Tetragonal SrScPd2Al from first principles

The starting structure is a calculated one from the Alexandria database (agm005022643).

Method
Our DFT code relaxed the cell in r2SCAN, with our DFT code's soft PAW datasets, plane waves to 500 eV, Gaussian smearing of 0.1 eV. That geometry also served for the hybrid HSE06 (our DFT code) and the hybrid HSE12s+SOC (our DFT code). A copy was also relaxed with PBEsol (our DFT code).

Computing times, on virtual CPUs of a shared AMD EPYC server
Method | k-points | One run
r2SCAN (our DFT code) | 10×10×10 | 58 s on 1 CPU
r2SCAN (VASP) | 10×10×10 | not given
PBEsol (our DFT code) | 10×10×10 | 40 s on 1 CPU
r2SCAN+D3(BJ)-ATM (our DFT code) | 10×10×10 | 37 s on 1 CPU
HSE06 (our DFT code) | 10×10×10 | 73 s on 12 CPUs
HSE12s+SOC (our DFT code) | 10×10×10 | 5.9 min on 16 CPUs
One run is the wall time to compute the 5-atom cell from scratch, at fixed geometry with those k-points, plus any analysis of its bands, orbitals and charges, which differs between methods.

HSE06 tends to make a metal's bands too wide and its moments too large, so a GGA is often nearer to measurement. HSE12s+SOC tends to make a metal's bands too wide and its moments too large, so a GGA is often nearer to measurement. HSE12s is a refit of the screened hybrid HSE06, with more exact exchange of half the range. The density of states is a broadened average over interpolated bands, and can be 20% or more from the value at the Fermi level itself.

Structure
The crystal is tetragonal, I-4m2 (No. 119), with a = 4.293 Å, c = 11.804 Å. Its sites are Al 2c (0, 1/2, 1/4); Sc 2d (1/2, 0, 1/4); Sr 2a (0, 0, 0); Pd 4e (0, 0, 0.3822).

Stability
At 0 K, PBEsol finds no imaginary vibration at the zone centre.

Properties
Formation energy (eV/atom): r2SCAN gives −0.742, PBEsol gives −0.696
Volume per atom (Å³): r2SCAN gives 21.75, PBEsol gives 21.17
Bulk modulus (GPa): PBEsol gives 78
Density of states at E_F (states/eV per atom): r2SCAN gives 0.64, HSE06 gives 0.52, PBEsol gives 0.67, HSE12s+SOC gives 0.53
Shear modulus (GPa): PBEsol gives 22
Debye temperature from elasticity (K): PBEsol gives 236
Highest phonon at Γ (cm⁻¹): PBEsol gives 286

It has no band gap in r2SCAN. It has none in HSE06 or HSE12s+SOC either. The machine-learned potential MACE-MPA-0 disagrees on the bulk modulus, giving 58 GPa.